Relaxed structures: Al3P2As

Biaxial strain was applied to Al3P2As in the (100) plane. Positive strain is tensile. Indices refer to the conventional cell of the ordered crystal (Imm2). On the cubic axes of the simpler crystal in which P and As aren't told apart, (100) is of the type {110}. The atoms and the rest of the lattice relaxed, so that the only stress is the imposed one.

Al3P2As (Imm2), relaxed in optB88-vdW (VASP):
{"group": "Imm2", "cell": {"a": 3.94, "b": 11.82, "c": 5.571}, "sites": [["Al", "2a", 0, 0, 0.9883], ["Al", "4d", 0, 0.3289, 0.0058], ["As", "2b", 0, 0.5, 0.751], ["P", "4d", 0, 0.1675, 0.7495]]}

Al3P2As (Imm2), relaxed in mBEEF (VASP):
{"group": "Imm2", "cell": {"a": 3.912, "b": 11.732, "c": 5.53}, "sites": [["Al", "2a", 0, 0, 0.0109], ["Al", "4d", 0, 0.3292, 0.9946], ["As", "2b", 0, 0.5, 0.2491], ["P", "4d", 0, 0.1675, 0.2504]]}

Al3P2As (Imm2), +0.5% biaxial strain in the (100) plane, relaxed in PBEsol (Quantum ESPRESSO):
{"group": "Imm2", "cell": {"a": 3.903, "b": 11.803, "c": 5.562}, "sites": [["Al", "2a", 0, 0, 0.012], ["Al", "4d", 0, 0.329, 0.9949], ["As", "2b", 0, 0.5, 0.2483], ["P", "4d", 0, 0.1675, 0.25]]}

Al3P2As (Imm2), +0.5% biaxial strain in the (100) plane, relaxed in optB88-vdW (VASP):
{"group": "Imm2", "cell": {"a": 3.929, "b": 11.879, "c": 5.599}, "sites": [["Al", "2a", 0, 0, 0.0122], ["Al", "4d", 0, 0.3289, 0.9947], ["As", "2b", 0, 0.5, 0.2484], ["P", "4d", 0, 0.1675, 0.2499]]}

Al3P2As (Imm2), +0.5% biaxial strain in the (100) plane, relaxed in r2SCAN (VASP):
{"group": "Imm2", "cell": {"a": 3.906, "b": 11.808, "c": 5.566}, "sites": [["Al", "2a", 0, 0, 0.0114], ["Al", "4d", 0, 0.3292, 0.9952], ["As", "2b", 0, 0.5, 0.2485], ["P", "4d", 0, 0.1675, 0.2499]]}

Al3P2As (Imm2), +0.5% biaxial strain in the (100) plane, relaxed in mBEEF (VASP):
{"group": "Imm2", "cell": {"a": 3.901, "b": 11.791, "c": 5.558}, "sites": [["Al", "2a", 0, 0, 0.0114], ["Al", "4d", 0, 0.3293, 0.9951], ["As", "2b", 0, 0.5, 0.2487], ["P", "4d", 0, 0.1675, 0.2499]]}

Al3P2As (Imm2), +1% biaxial strain in the (100) plane, relaxed in PBEsol (Quantum ESPRESSO):
{"group": "Imm2", "cell": {"a": 3.891, "b": 11.861, "c": 5.59}, "sites": [["Al", "2a", 0, 0, 0.0125], ["Al", "4d", 0, 0.329, 0.9955], ["As", "2b", 0, 0.5, 0.2477], ["P", "4d", 0, 0.1675, 0.2494]]}

Al3P2As (Imm2), +1% biaxial strain in the (100) plane, relaxed in optB88-vdW (VASP):
{"group": "Imm2", "cell": {"a": 3.918, "b": 11.938, "c": 5.627}, "sites": [["Al", "2a", 0, 0, 0.0127], ["Al", "4d", 0, 0.3289, 0.9953], ["As", "2b", 0, 0.5, 0.248], ["P", "4d", 0, 0.1675, 0.2494]]}

Al3P2As (Imm2), +1% biaxial strain in the (100) plane, relaxed in r2SCAN (VASP):
{"group": "Imm2", "cell": {"a": 3.895, "b": 11.867, "c": 5.593}, "sites": [["Al", "2a", 0, 0, 0.0119], ["Al", "4d", 0, 0.3292, 0.9957], ["As", "2b", 0, 0.5, 0.2481], ["P", "4d", 0, 0.1675, 0.2493]]}

Al3P2As (Imm2), +1% biaxial strain in the (100) plane, relaxed in mBEEF (VASP):
{"group": "Imm2", "cell": {"a": 3.891, "b": 11.849, "c": 5.586}, "sites": [["Al", "2a", 0, 0, 0.0118], ["Al", "4d", 0, 0.3293, 0.9956], ["As", "2b", 0, 0.5, 0.2483], ["P", "4d", 0, 0.1675, 0.2493]]}

Al3P2As (Imm2), +1.5% biaxial strain in the (100) plane, relaxed in PBEsol (Quantum ESPRESSO):
{"group": "Imm2", "cell": {"a": 3.88, "b": 11.92, "c": 5.618}, "sites": [["Al", "2a", 0, 0, 0.013], ["Al", "4d", 0, 0.329, 0.996], ["As", "2b", 0, 0.5, 0.2473], ["P", "4d", 0, 0.1675, 0.2488]]}

Al3P2As (Imm2), +1.5% biaxial strain in the (100) plane, relaxed in optB88-vdW (VASP):
{"group": "Imm2", "cell": {"a": 3.908, "b": 11.998, "c": 5.655}, "sites": [["Al", "2a", 0, 0, 0.0131], ["Al", "4d", 0, 0.3289, 0.9957], ["As", "2b", 0, 0.5, 0.2475], ["P", "4d", 0, 0.1675, 0.2489]]}

Al3P2As (Imm2), +1.5% biaxial strain in the (100) plane, relaxed in r2SCAN (VASP):
{"group": "Imm2", "cell": {"a": 3.885, "b": 11.925, "c": 5.621}, "sites": [["Al", "2a", 0, 0, 0.0123], ["Al", "4d", 0, 0.3293, 0.9962], ["As", "2b", 0, 0.5, 0.2476], ["P", "4d", 0, 0.1674, 0.2489]]}

Al3P2As (Imm2), +1.5% biaxial strain in the (100) plane, relaxed in mBEEF (VASP):
{"group": "Imm2", "cell": {"a": 3.881, "b": 11.908, "c": 5.613}, "sites": [["Al", "2a", 0, 0, 0.0122], ["Al", "4d", 0, 0.3293, 0.9961], ["As", "2b", 0, 0.5, 0.2479], ["P", "4d", 0, 0.1675, 0.2489]]}

Al3P2As (Imm2), +1.5% biaxial strain in the (100) plane, other dimensions held, relaxed in PBEsol (Quantum ESPRESSO):
{"group": "Imm2", "cell": {"a": 3.916, "b": 11.92, "c": 5.618}, "sites": [["Al", "2a", 0, 0, 0.0124], ["Al", "4d", 0, 0.329, 0.9954], ["As", "2b", 0, 0.5, 0.248], ["P", "4d", 0, 0.1675, 0.2495]]}

Al3P2As (Imm2), +1.5% biaxial strain in the (100) plane, other dimensions held, relaxed in optB88-vdW (VASP):
{"group": "Imm2", "cell": {"a": 3.94, "b": 11.998, "c": 5.655}, "sites": [["Al", "2a", 0, 0, 0.9874], ["Al", "4d", 0, 0.3289, 0.0048], ["As", "2b", 0, 0.5, 0.7518], ["P", "4d", 0, 0.1675, 0.7506]]}

Al3P2As (Imm2), +1.5% biaxial strain in the (100) plane, other dimensions held, relaxed in r2SCAN (VASP):
{"group": "Imm2", "cell": {"a": 3.917, "b": 11.925, "c": 5.621}, "sites": [["Al", "2a", 0, 0, 0.0117], ["Al", "4d", 0, 0.3292, 0.9956], ["As", "2b", 0, 0.5, 0.2483], ["P", "4d", 0, 0.1675, 0.2494]]}

Al3P2As (Imm2), +1.5% biaxial strain in the (100) plane, other dimensions held, relaxed in mBEEF (VASP):
{"group": "Imm2", "cell": {"a": 3.912, "b": 11.908, "c": 5.613}, "sites": [["Al", "2a", 0, 0, 0.0117], ["Al", "4d", 0, 0.3293, 0.9956], ["As", "2b", 0, 0.5, 0.2485], ["P", "4d", 0, 0.1675, 0.2494]]}
